Crystal record: Ti2CuAlPt (Amm2)

This crystal was derived from Ti2CoAl2 (Imm2; itself made from Al by substitution) by replacing Co by Cu, then replacing 50% of the Al by Pt in an ordered pattern.

PBEsol: plane-wave DFT (VASP), gave the structure
PET-OMat-S: machine-learned potential, relaxed for itself

Computing times, on virtual CPUs of a shared Intel Xeon server
Method | k-points | One run
PBEsol (VASP) | 7×7×7 | 1.7 min on 4 CPUs
r2SCAN (VASP) | 7×7×7 | 4.8 min on 6 CPUs
PET-OMat-S | n/a | under 1 s on 1 CPU
One run is the wall time to compute the 10-atom cell from scratch, at fixed geometry with those k-points, plus any analysis of its bands, orbitals and charges, which differs between methods.

The density of states is a broadened average over interpolated bands, and can be 20% or more from the value at the Fermi level itself.

Property | Method and value
Formation energy (eV/atom) | PBEsol gives −0.542, PET-OMat-S gives −0.535
Volume per atom (Å³) | PBEsol gives 14.40, PET-OMat-S gives 14.95
Bulk modulus (GPa) | PET-OMat-S gives 140
Density of states within 0.4 eV of E_F (states/eV per atom) | PBEsol gives 0.97

It has no band gap in PBEsol, and the states at the Fermi level are mainly Ti d. The force field EAM has no result, as it relaxes the crystal to another structure.

At 0 K, PET-OMat-S finds no imaginary vibration in a supercell of 40 atoms.

{"space_group": "Amm2 (No. 38)", "abc_angstrom": [3.815, 3.787, 19.939], "angles": [90, 90, 90], "sites": [["Pt", "2a", 0, 0, 0.0016], ["Al", "2b", 0.5, 0, 0.5018], ["Al", "2a", 0, 0, 0.79], ["Pt", "2b", 0.5, 0, 0.2966], ["Ti", "2a", 0, 0, 0.6056], ["Ti", "2b", 0.5, 0, 0.108], ["Ti", "2b", 0.5, 0, 0.8969], ["Ti", "2a", 0, 0, 0.3973], ["Cu", "2b", 0.5, 0, 0.7012], ["Cu", "2a", 0, 0, 0.2012]]}